Crystal record: NbMo3Cu2Al6 (P3m1)

This crystal was built from Nb2CuAl3 (P63/mmc) by replacing 75% of the Nb by Mo in an ordered pattern.

We optimised the atoms and lattice with plane-wave r2SCAN in VASP, keeping the symmetry. We then ran the hybrid HSE06 (VASP) on the result. For comparison we relaxed it with PBEsol (Quantum ESPRESSO) and the machine-learned potential PET-OMat-S.

Computing times, on virtual CPUs of a shared AMD EPYC server
Method | k-points | One run
r2SCAN (VASP) | 7×7×4 | not given
r2SCAN (GPAW) | 7×7×4 | 9.4 min on 8 CPUs
PBEsol (Quantum ESPRESSO) | 7×7×4 | not given
OFR2 (VASP) | 7×7×4 | not given
HSE06 (VASP) | 6×6×4 | not given
PET-OMat-S | n/a | under 1 s on 1 CPU
PBEsol+DMFT (w2dynamics) | 8×8×4 | not given
One run is the wall time to compute the 12-atom cell from scratch, at fixed geometry with those k-points, plus any analysis of its bands, orbitals and charges, which differs between methods. HSE06 (VASP) takes its exact exchange from every second k-point along each axis. DMFT's k-points and times are for primitive cells, which can have fewer atoms, and one run covers its bands and all the iterations of its loop.

HSE06 tends to make a metal's bands too wide and its moments too large, so a GGA is often nearer to measurement. The density of states is a broadened average over interpolated bands, and can be 20% or more from the value at the Fermi level itself.

The crystal is trigonal, P3m1 (No. 156), with a = 5.051 Å, c = 7.731 Å. Its sites are Al 3d (0.3407, 0.1703, 0.253), 3d (0.1703, 0.3406, 0.748); Cu 1a (0, 0, 0.000), 1a (0, 0, 0.501); Nb 1b (1/3, 2/3, 0.065); Mo 1c (2/3, 1/3, 0.931), 1c (2/3, 1/3, 0.567), 1b (1/3, 2/3, 0.434).

Property | r2SCAN | HSE06 | PBEsol | PET-OMat-S
Formation energy (eV/atom) | −0.308 | n/a | −0.253 | −0.220
Volume per atom (Å³) | 14.23 | n/a | 14.05 | 14.54
Bulk modulus (GPa) | n/a | n/a | n/a | 151
Density of states within 0.4 eV of E_F (states/eV per atom) | 0.41 | 0.31 | 0.44 | n/a

It has no band gap in r2SCAN, and the states at the Fermi level are mainly Mo d. It has none in HSE06 either. Dynamical mean-field theory (PBEsol+DMFT in w2dynamics; U = 3.2 eV and J = 0.53 eV on Mo d; U = 3 eV and J = 0.48 eV on Nb d) describes the paramagnet at 600 K. Such results depend on U and J. The paramagnet is a Fermi liquid. It has a mass enhancement of 1.1 and no large unscreened d moment.

At 0 K, PET-OMat-S finds no imaginary vibration in a supercell of 48 atoms. Its r2SCAN energy of mixing from Nb2CuAl3 and Mo2CuAl3 in the P63/mmc structure is −7 meV/atom.